Relaxed structures: H8CdCuO4Cl4

One point defect at a time was put into H8CdCuO4Cl4: H vacancy (site 3 of 4); O vacancy (3-fold site); Cd interstitial. The perfect cell has 36 atoms. Its lattice was held, and the atoms relaxed.

A neutral H vacancy (site 3 of 4) in H8CdCuO4Cl4 (P-1), 36-atom cell, spin-polarized, relaxed in PBEsol:
35
Lattice="2.1275 -6.7147 0.3289 7.9696 0 -0.0948 -2.9164 -0.3485 8.3986" pbc="T T T"
Cu 10.062 -6.705 0.261
H 3.952 -2.381 0.42
H 8.09 -2.242 0.429
O 6.073 -4.794 0.609
O 2.07 -4.872 0.667
H 5.264 -4.419 1.113
H 1.272 -4.491 1.203
Cl 6.421 -0.403 1.443
H 3.302 -4.082 1.519
H 7.338 -4.055 1.525
O 4.105 -3.489 1.604
O 8.181 -3.532 1.636
Cl 2.398 -0.374 1.564
H 4.156 -3.1 2.52
H 0.261 -3.18 2.658
Cd 2.526 -0.192 4.146
Cl 6.713 -5.233 4.227
Cl 4.538 -1.92 4.212
Cd -1.432 -0.219 4.244
Cl 2.648 -5.188 4.432
Cl 0.512 -1.922 4.367
H 6.987 -4.272 6.042
H 3.181 -3.779 6.153
O -0.997 -3.862 7.042
Cl 4.763 -6.645 7.055
O 3.146 -3.427 7.075
H -0.343 -3.121 7.084
Cl 0.756 -6.657 7.212
H 3.964 -2.822 7.272
H 1.879 -2.565 7.466
O 1.036 -2.217 7.938
O 5.108 -2.085 7.966
H -0.885 -4.666 8.098
H 3.195 -4.567 8.151
Cu 3.131 -7.034 8.618

A neutral O vacancy (3-fold site) in H8CdCuO4Cl4 (P-1), 36-atom cell, spin-polarized, relaxed in PBEsol:
35
Lattice="2.1275 -6.7147 0.3289 7.9696 0 -0.0948 -2.9164 -0.3485 8.3986" pbc="T T T"
H 8.107 -1.75 0.22
H 4.078 -2.423 0.439
Cu 2.244 -6.7 0.514
O 6.165 -4.802 0.576
O 2.123 -4.8 0.767
H 5.352 -4.402 1.064
H 1.322 -4.39 1.319
H 3.376 -4.067 1.481
Cl 6.394 -0.472 1.527
H 7.406 -4.033 1.561
O 4.213 -3.509 1.599
Cl 2.436 -0.377 1.559
O 8.238 -3.511 1.694
H 4.26 -3.151 2.526
H 0.295 -3.167 2.718
Cd 6.491 -0.289 4.154
Cd 2.507 -0.244 4.182
Cl 2.607 -5.269 4.344
Cl 6.646 -5.287 4.331
Cl 4.509 -2.031 4.336
Cl 0.537 -1.963 4.448
H 2.778 -4.159 6.043
H 6.832 -4.153 6.128
H 3.781 -3.029 6.357
O 3.085 -3.572 6.797
Cl 4.886 -6.736 7.102
O -1.112 -3.705 7.109
H -0.349 -3.077 7.101
Cl 0.814 -6.697 7.199
H 1.894 -2.589 7.414
H 5.483 -1.947 7.879
O 1.108 -2.251 7.958
H 3.325 -4.627 8.114
H -0.89 -4.646 8.246
Cu 1.106 -0.349 8.313

A neutral Cd interstitial in H8CdCuO4Cl4 (P-1), 36-atom cell, spin-polarized, relaxed in PBEsol:
37
Lattice="2.1275 -6.7147 0.3289 7.9696 0 -0.0948 -2.9164 -0.3485 8.3986" pbc="T T T"
Cd 3.878 0 -0.046
H 7.876 -2.364 0.24
H 3.962 -2.537 0.401
O 5.996 -4.574 0.769
O 2.022 -4.535 0.986
H 5.196 -4.177 1.29
H 1.192 -4.049 1.376
Cl 6.048 -0.629 1.538
Cu 2.192 -6.429 1.576
H 7.192 -3.814 1.568
Cl 2.022 -0.67 1.627
H 3.209 -3.831 1.668
O 8.009 -3.239 1.68
O 4.087 -3.324 1.784
H 4.15 -2.901 2.68
H 0.075 -2.841 2.686
Cl 2.555 -5.183 4.148
Cl 6.549 -5.193 4.14
Cd 6.404 -0.175 4.106
Cd 2.419 -0.175 4.153
Cl 0.416 -1.871 4.496
Cl 4.411 -1.882 4.486
H 2.816 -4.162 5.954
H 6.889 -4.222 5.95
O 2.879 -3.74 6.85
Cl 4.943 -6.394 7.008
O -1.045 -3.824 6.955
H 3.756 -3.232 6.966
Cl 0.918 -6.434 7.098
H -0.227 -3.249 7.068
Cu 4.775 -0.633 7.062
H 5.772 -3.013 7.26
H 1.769 -2.887 7.344
O 4.942 -2.527 7.649
O 0.97 -2.489 7.866
H 3.004 -4.526 8.233
H -0.911 -4.699 8.396
